Computed properties of Y2MnFeO6 (Fm-3m)

Y2MnFeO6 was modelled from La2MnNiO6 (Fm-3m) by replacing Ni by Fe, then replacing La by Y.

Structure relaxed by PBE in the program VASP. Also run on that structure: PBE+U (GPAW; U = 4.0 eV on Fe 3d, U = 3.9 eV on Mn 3d). Relaxed separately: the machine-learned potential PET-OMat-S.

Computing times, on virtual CPUs of a shared server
Method | k-points | One run
PBE (VASP) | 7×7×7 | not given
PBE+U (GPAW) | 7×7×7 | 5 min on 2 CPUs
r2SCAN (VASP) | 7×7×7 | not given
PET-OMat-S | n/a | under 1 s on 1 CPU
One run is the wall time to compute the 10-atom cell from scratch, at fixed geometry with those k-points, plus any analysis of its bands, orbitals and charges, which differs between methods.

A machine-learned potential finds that this structure, once disturbed, distorts and gains at least 313 meV per atom. The density of states is a broadened average over interpolated bands, and can be 20% or more from the value at the Fermi level itself. PBE often misses the gap of magnetic compounds like this one. The formation energy's elemental references include antiferromagnetic fcc Mn. Bulk Y2MnFeO6 was computed with parallel spins. At its relaxed geometry under PBE, one antiparallel start ends about 365 meV per magnetic atom higher, and no other order was tried.

Formation energy (eV/atom): PBE gives −2.323
Spin moment per atom (μB): PBE gives 0.70, PBE+U gives 0.81
Volume per atom (Å³): PBE gives 11.08, PET-OMat-S gives 11.05
Density of states at E_F (states/eV per atom): PBE gives 0.27, PBE+U gives 0.35

It has no band gap in PBE, and the states at the Fermi level are mainly Fe d.

At 0 K, PET-OMat-S finds it unstable, with imaginary vibration at the zone centre (down to 313i cm⁻¹).

Cubic, Fm-3m (No. 225), with a = 7.625 Å
O 24e (0, 0, 0.254)
Mn 4b (0, 0, 1/2)
Fe 4a (0, 0, 0)
Y 8c (1/4, 1/4, 1/4)